Tetragonal Ni3Cu5 from first principles

The starting structure is that of Cu (Fm-3m), with 3/8 of the Cu replaced by Ni in one ordered arrangement.

The geometry is from r2SCAN (VASP, 500 eV cutoff) under symmetry constraints. Single-point runs followed with LDA (VASP). Values from PBEsol (GPAW) and the machine-learned potential PET-OMat-S follow a separate relaxation.

Computing times, on virtual CPUs of a shared Intel Xeon server
Method | k-points | One run
r2SCAN (VASP) | 11×11×5 | not given
r2SCAN (GPAW) | 11×11×5 | 2.1 min on 8 CPUs
PBEsol (GPAW) | 11×11×5 | 2.4 min on 4 CPUs
LDA (VASP) | 11×11×5 | not given
rSCAN (VASP) | 11×11×5 | not given
v2-sregTM (VASP) | 11×11×5 | not given
PET-OMat-S | n/a | under 1 s on 1 CPU
One run is the wall time to compute the 8-atom cell from scratch, at fixed geometry with those k-points, plus any analysis of its bands, orbitals and charges, which differs between methods.

The properties listed below are for a state with no moment on Ni. The density of states is a broadened average over interpolated bands, and can be 20% or more from the value at the Fermi level itself. The k-mesh alone can make changes of about 3% in the density of states, so its trend here is hardly resolved.

{"space_group": "P4mm (No. 99)", "abc_angstrom": [3.526, 3.526, 7.095], "angles": [90, 90, 90], "sites": [["Ni", "2c", 0, 0.5, 0.0026], ["Ni", "1a", 0, 0, 0.2439], ["Cu", "1a", 0, 0, 0.7538], ["Cu", "2c", 0, 0.5, 0.4976], ["Cu", "1b", 0.5, 0.5, 0.2468], ["Cu", "1b", 0.5, 0.5, 0.755]]}

At 0 K, PET-OMat-S finds no imaginary vibration in a supercell of 32 atoms. In r2SCAN it is unstable against its elements.

Property | r2SCAN | PBEsol | PET-OMat-S | LDA
Formation energy (eV/atom) | 0.042 | 0.024 | 0.015 | n/a
Volume per atom (Å³) | 11.03 | 10.99 | 11.33 | n/a
Bulk modulus (GPa) | n/a | n/a | 165 | n/a
Density of states at E_F (states/eV per atom) | 0.83 | 0.93 | n/a | 0.92

It has no band gap in r2SCAN, and the states at the Fermi level are mainly Ni d.